ScTa5 (Cmmm)

ScTa5 was modelled from ScMo5 (Cmmm) by replacing Mo by Ta.

How was it computed?
We optimised the atoms and lattice with plane-wave r2SCAN in our DFT code, keeping the symmetry. For comparison we relaxed it with the hybrid HSE06 (our DFT code), PBEsol (our DFT code) and the hybrid HSE03+SOC (our DFT code).

Computing times, on virtual CPUs of a shared AMD EPYC server
Method | k-points | One run
r2SCAN (our DFT code) | 10×10×9 | 86 s on 1 CPU
PBEsol (our DFT code) | 10×10×9 | 49 s on 1 CPU
MVS (VASP) | 10×10×9 | not given
revTPSS (VASP) | 10×10×9 | not given
HSE06 (our DFT code) | 8×8×7 | 68 s on 6 CPUs
HSE03+SOC (our DFT code) | 8×8×7 | 2.9 min on 16 CPUs
One run is the wall time to compute the 6-atom cell from scratch, at fixed geometry with those k-points, plus any analysis of its bands, orbitals and charges, which differs between methods.

HSE06 tends to make a metal's bands too wide and its moments too large, so a GGA is often nearer to measurement. HSE03+SOC tends to make a metal's bands too wide and its moments too large, so a GGA is often nearer to measurement. HSE03 is the screened hybrid HSE with about the range that was first printed for it, which is shorter than HSE06's. The density of states is a broadened average over interpolated bands, and can be 20% or more from the value at the Fermi level itself.

Where are the atoms?
The crystal is orthorhombic, Cmmm (No. 65), with a = 4.754 Å, b = 9.880 Å, c = 4.780 Å. Its sites are Sc 2a (0, 0, 0); Ta 2c (0, 1/2, 1/2), 4i (0, 0.326, 0), 4j (0, 0.176, 1/2).

What does the calculation predict?
Property | r2SCAN | HSE06 | PBEsol | HSE03+SOC
Formation energy (eV/atom) | 0.145 | 0.140 | 0.137 | n/a
Volume per atom (Å³) | 18.71 | 18.83 | 18.22 | 18.82
Bulk modulus (GPa) | n/a | 161 | 164 | n/a
Density of states at E_F (states/eV per atom) | 1.37 | 1.07 | 1.46 | 1.14
Shear modulus (GPa) | n/a | n/a | 53 | n/a
Debye temperature from elasticity (K) | n/a | n/a | 243 | n/a
Highest phonon at Γ (cm⁻¹) | 230 | n/a | 229 | n/a

It has no band gap in r2SCAN, and the states at the Fermi level are mainly Ta d. It has none in HSE06 or HSE03+SOC either. The machine-learned potential PET-OMAD-S disagrees on the shear modulus, giving 28 GPa.

What is known of its stability?
At 0 K, r2SCAN finds no imaginary vibration at the zone centre. In r2SCAN it is unstable against its elements.